Relaxed structures: Np2Pd2In

In Np2Pd2In, one In atom in 6 was replaced by Ga, Cd or Sn. All runs used one cell of 30 atoms, in which the atoms and the lattice relaxed.

Ga substituting for In in Np2Pd2In (P4/mbm), 1 in 6, spin-polarized, not the ground state, relaxed in PBEsol:
{"group": "P4/m", "cell": {"a": 7.41, "c": 11.49}, "sites": [["Ga", "1a", 0, 0, 0], ["In", "1c", 0.5, 0.5, 0], ["In", "2g", 0, 0, 0.3455], ["In", "2h", 0.5, 0.5, 0.3208], ["Np", "4k", 0.1782, 0.6626, 0.5], ["Np", "8l", 0.1614, 0.6826, 0.1648], ["Pd", "4j", 0.1309, 0.3656, 0], ["Pd", "8l", 0.1323, 0.3682, 0.3324]]}

Cd substituting for In in Np2Pd2In (P4/mbm), 1 in 6, spin-polarized, not the ground state, relaxed in PBEsol:
{"group": "P4/m", "cell": {"a": 7.496, "c": 11.331}, "sites": [["Cd", "1a", 0, 0, 0], ["In", "1c", 0.5, 0.5, 0], ["In", "2g", 0, 0, 0.3332], ["In", "2h", 0.5, 0.5, 0.3331], ["Np", "4k", 0.1704, 0.6697, 0.5], ["Np", "8l", 0.1704, 0.6687, 0.1667], ["Pd", "4j", 0.1324, 0.3674, 0], ["Pd", "8l", 0.132, 0.3677, 0.3332]]}

Sn substituting for In in Np2Pd2In (P4/mbm), 1 in 6, spin-polarized, not the ground state, relaxed in PBEsol:
{"group": "P4/m", "cell": {"a": 7.488, "c": 11.37}, "sites": [["In", "1c", 0.5, 0.5, 0], ["In", "2g", 0, 0, 0.3427], ["In", "2h", 0.5, 0.5, 0.3284], ["Np", "4k", 0.1749, 0.6668, 0.5], ["Np", "8l", 0.168, 0.6761, 0.1666], ["Pd", "4j", 0.132, 0.371, 0], ["Pd", "8l", 0.1313, 0.3685, 0.3331], ["Sn", "1a", 0, 0, 0]]}
